Relaxed structures: Ti2TaNbRu4

The amount of Hf in Ti2TaNbRu4 was varied, by putting it in place of one Ti atom (site 1 of 2) in cells of 32 and 16 atoms. In each cell the atoms and the lattice relaxed.

Ti2TaNbRu4 (P4/mmm), relaxed in r2SCAN (VASP):
{"group": "P4/mmm", "cell": {"a": 4.404, "c": 6.243}, "sites": [["Nb", "1d", 0.5, 0.5, 0.5], ["Ru", "4i", 0, 0.5, 0.2481], ["Ta", "1a", 0, 0, 0], ["Ti", "1b", 0, 0, 0.5], ["Ti", "1c", 0.5, 0.5, 0]]}

Ti2TaNbRu4 (P4/mmm), relaxed in PBE (GPAW):
{"group": "P4/mmm", "cell": {"a": 4.422, "c": 6.262}, "sites": [["Nb", "1d", 0.5, 0.5, 0.5], ["Ru", "4i", 0, 0.5, 0.2486], ["Ta", "1a", 0, 0, 0], ["Ti", "1b", 0, 0, 0.5], ["Ti", "1c", 0.5, 0.5, 0]]}

Hf substituting for Ti (site 1 of 2) in Ti2TaNbRu4 (P4/mmm), 12.5% Hf, relaxed in r2SCAN (VASP):
{"group": "I4/mmm", "cell": {"a": 8.835, "c": 12.522}, "sites": [["Hf", "2a", 0, 0, 0], ["Nb", "8h", 0.2466, 0.2466, 0.5], ["Ru", "16n", 0, 0.2505, 0.3736], ["Ru", "16n", 0, 0.2522, 0.1271], ["Ta", "4d", 0, 0.5, 0.25], ["Ta", "4e", 0, 0, 0.2528], ["Ti", "2b", 0, 0, 0.5], ["Ti", "4c", 0, 0.5, 0], ["Ti", "8f", 0.25, 0.25, 0.25]]}

Hf substituting for Ti (site 1 of 2) in Ti2TaNbRu4 (P4/mmm), 12.5% Hf, relaxed in PBEsol (Quantum ESPRESSO):
{"group": "I4/mmm", "cell": {"a": 8.776, "c": 12.452}, "sites": [["Hf", "2a", 0, 0, 0], ["Nb", "8h", 0.2467, 0.2467, 0.5], ["Ru", "16n", 0, 0.2504, 0.3736], ["Ru", "16n", 0, 0.2527, 0.1273], ["Ta", "4d", 0, 0.5, 0.25], ["Ta", "4e", 0, 0, 0.2526], ["Ti", "2b", 0, 0, 0.5], ["Ti", "4c", 0, 0.5, 0], ["Ti", "8f", 0.25, 0.25, 0.25]]}

Hf substituting for Ti (site 1 of 2) in Ti2TaNbRu4 (P4/mmm), 25% Hf, relaxed in r2SCAN (VASP):
{"group": "I4/mmm", "cell": {"a": 6.268, "c": 12.546}, "sites": [["Hf", "2a", 0, 0, 0], ["Nb", "4c", 0, 0.5, 0], ["Ru", "16m", 0.2482, 0.2482, 0.3727], ["Ta", "4e", 0, 0, 0.252], ["Ti", "2b", 0, 0, 0.5], ["Ti", "4d", 0, 0.5, 0.25]]}

Hf substituting for Ti (site 1 of 2) in Ti2TaNbRu4 (P4/mmm), 25% Hf, relaxed in PBEsol (Quantum ESPRESSO):
{"group": "I4/mmm", "cell": {"a": 6.211, "c": 12.541}, "sites": [["Hf", "2a", 0, 0, 0], ["Nb", "4c", 0, 0.5, 0], ["Ru", "16m", 0.2477, 0.2477, 0.3721], ["Ta", "4e", 0, 0, 0.2514], ["Ti", "2b", 0, 0, 0.5], ["Ti", "4d", 0, 0.5, 0.25]]}

Hf substituting for Ti (site 1 of 2) in Ti2TaNbRu4 (P4/mmm), 25% Hf, relaxed in PBE (GPAW):
{"group": "I4/mmm", "cell": {"a": 6.28, "c": 12.663}, "sites": [["Hf", "2a", 0, 0, 0], ["Nb", "4c", 0, 0.5, 0], ["Ru", "16m", 0.2476, 0.2476, 0.3724], ["Ta", "4e", 0, 0, 0.2513], ["Ti", "2b", 0, 0, 0.5], ["Ti", "4d", 0, 0.5, 0.25]]}
